Co6NiGe2Si2 (P3m1)

The starting structure is that of Co7Ge4 (P-6m2), with 1/2 of the Ge replaced by Si and 1/7 of the Co replaced by Ni in one ordered arrangement.

Method
r2SCAN: meta-GGA DFT (our DFT code), gave the structure
HSE06: hybrid DFT (our DFT code), at the r2SCAN geometry

Computing times, on virtual CPUs of a shared Intel Xeon server
Method | k-points | One run
r2SCAN (our DFT code) | 9×9×3 | 3.1 min on 2 CPUs
r2SCAN (VASP) | 9×9×3 | not given
mBEEF (VASP) | 9×9×3 | not given
SCAN (VASP) | 9×9×3 | not given
HSE06 (our DFT code) | 9×9×3 | 9.7 min on 12 CPUs
PBEsol+DMFT (w2dynamics) | 12×12×4 | not given
One run is the wall time to compute the 11-atom cell from scratch, at fixed geometry with those k-points, plus any analysis of its bands, orbitals and charges, which differs between methods. DMFT's k-points and times are for primitive cells, which can have fewer atoms, and one run covers its bands and all the iterations of its loop.

A machine-learned potential finds that this structure, once disturbed, distorts and gains at least 19 meV per atom. r2SCAN tends to overstate a metal's moments. HSE06 tends to make a metal's bands too wide and its moments too large, so a GGA is often nearer to measurement. The density of states is a broadened average over interpolated bands, and can be 20% or more from the value at the Fermi level itself. Bulk Co6NiGe2Si2 was computed with parallel spins. At its relaxed geometry under PBEsol, the lower of two antiparallel starts ends within 15 meV per magnetic atom, so the true order is left open. That test may not hold for r2SCAN, which finds much larger moments.

Properties
Property | r2SCAN | HSE06
Formation energy (eV/atom) | −0.170 | n/a
Spin moment per atom (μB) | 0.60 | 0.80
Volume per atom (Å³) | 11.58 | n/a
Density of states within 0.4 eV of E_F (states/eV per atom) | 0.64 | 0.26

It has no band gap in r2SCAN, and the states at the Fermi level are mainly Co d. It has none in HSE06 either. PBEsol in our DFT code disagrees on the spin moment per atom, giving 0.22 μB. PBEsol in the program VASP disagrees on the density of states within 0.4 eV of E_F, giving 0.93 states/eV per atom. Local-orbital PBEsol in the program CP2K has no result, as it failed a test of convergence. Dynamical mean-field theory (PBEsol+DMFT in w2dynamics; U = 7.3 eV and J = 0.88 eV on Co d; U = 8.5 eV and J = 0.93 eV on Ni d) describes the paramagnet at 600 K. Such results depend on U and J. The paramagnet is a Fermi liquid. It has a mass enhancement of 1.8 and unscreened d moments of up to 0.8 μB.

Stability
At 0 K, the machine-learned potential SevenNet-l3i5 finds it unstable, with imaginary vibration in a supercell of 44 atoms (down to 66i cm⁻¹).

Structure
The crystal is trigonal (P3m1). Its primitive cell in extended XYZ format, in Å:
11
Lattice="3.8856 0 0 -1.9428 3.365 0 0 0 9.7447" pbc="T T T"
Si 1.943 1.122 7.026
Si 0 2.243 5.088
Co 0 0 8.558
Co 0 0 1.154
Co 0 0 6.102
Co 1.943 1.122 4.654
Co 0 2.243 7.498
Co 0 2.243 2.696
Ni 0 0 3.671
Ge 1.943 1.122 2.168
Ge 0 2.243 0.109